Crystal record: MoFeNi (P21/m)

The starting structure is that of Fe2Mo (Cmcm), with the Fe on one of its sites replaced by Ni.

Method
VASP relaxed the atoms and the lattice in PBE, with PBE PAW potentials (Fe_pv, Ni_pv, Mo_pv), a 520 eV cutoff, Gaussian smearing of 0.1 eV and 6×4×3 k-points along the computed cell's own vectors. The spins are collinear and spin–orbit coupling is left out, so no moment has an orbital part. An atom's moment is the part within a sphere round it, so the atoms' moments needn't add up to the cell's. In a test, such moments on V to Ni lay typically 0.2 to 0.4 μB from measured ordered moments. In a test, a search of spin orders like the one below ended with antiparallel spins for three in four known antiferromagnets, and with parallel ones for seven in eight ferromagnets.

Computing times, on virtual CPUs of a shared Intel Xeon server
Method | k-points | Work | Runs | Total CPU time
PBE (VASP) | 6×4×3 | 1 cell of 24 atoms, relaxed | 9 | 67 h
A total includes any relaxation, mostly from another method's geometry, and further runs for band edges, spin states, other properties or references, whose cells and meshes can differ.

The relaxed crystal lies within 0.1 Å of the higher symmetry Cmcm. In a test of crystals so near a higher symmetry, about one in twenty had stopped over 1 meV per atom short of its minimum. The PBE formation energy is against the pure elements, each relaxed by the same method, and has no fitted corrections. In a test on known compounds, such values lay typically 0.05 eV per atom from measured enthalpies, and over 0.18 in one case of ten. It doesn't show whether the crystal is stable against other compounds.

Structure
The crystal is monoclinic (P21/m). Its 24-atom cell in extended XYZ format, in Å:
24
Lattice="-2.3559 4.0914 0 0 0 -7.637 -7.0882 -4.1032 0" pbc="T T T"
Fe -7.098 -2.751 -1.909
Fe -4.712 -1.359 -5.728
Fe 0 0 0
Fe 0 0 -3.819
Fe -4.732 1.347 -1.909
Fe -2.346 2.739 -5.728
Fe -4.722 -0.006 0
Fe -4.722 -0.006 -3.819
Ni -8.247 -0.744 -1.909
Ni -5.922 -0.746 -1.909
Ni -5.919 0.727 -5.728
Ni -5.888 -3.363 -5.728
Ni -3.525 -0.739 -1.909
Ni -3.556 3.351 -1.909
Ni -1.197 0.733 -5.728
Ni -3.522 0.734 -5.728
Mo -7.073 -1.364 -4.321
Mo -7.094 1.346 -3.316
Mo -7.094 1.346 -0.502
Mo -7.073 -1.364 -7.135
Mo -2.351 -1.358 -4.321
Mo -2.371 1.352 -3.316
Mo -2.371 1.352 -0.502
Mo -2.351 -1.358 -7.135

Spin moments in μB, in the same order of atoms:
PBE: −1.55 1.55 −1.81 −1.81 1.55 −1.55 1.81 1.81 −0.13 0.05 0.13 −0.05 0.13 −0.05 −0.13 0.05 0.04 −0.04 −0.04 0.04 −0.04 0.04 0.04 −0.04

Results
Net spin moment of the 24-atom cell: PBE gives 0.00 μB
Formation energy: PBE gives 0.018 eV/atom
Volume: PBE gives 12.30 Å³ per atom

In PBE the state given has antiparallel spins that cancel, and no gap or one of under 0.1 eV. Its spins started with sizes of 3 μB on Fe and 1.5 μB on Ni. The cell was doubled to hold this order. The crystal was first relaxed from a start with parallel spins, and two other patterns of signs were then tried at that geometry. The lower lay 3 meV per atom of Fe or Ni below the first state, so it was relaxed in its turn and is the one given. The first had parallel spins, with a net moment of 16.62 μB for this cell. So small a difference leaves the true order open. The relaxation kept the symmetry of the atoms and their starting spins. Any distortions of under 0.02 Å were then averaged out. The crystal started in the space group Cmcm and ended in P21/m. That change may belong to this one state at 0 K, and need not be seen in a sample.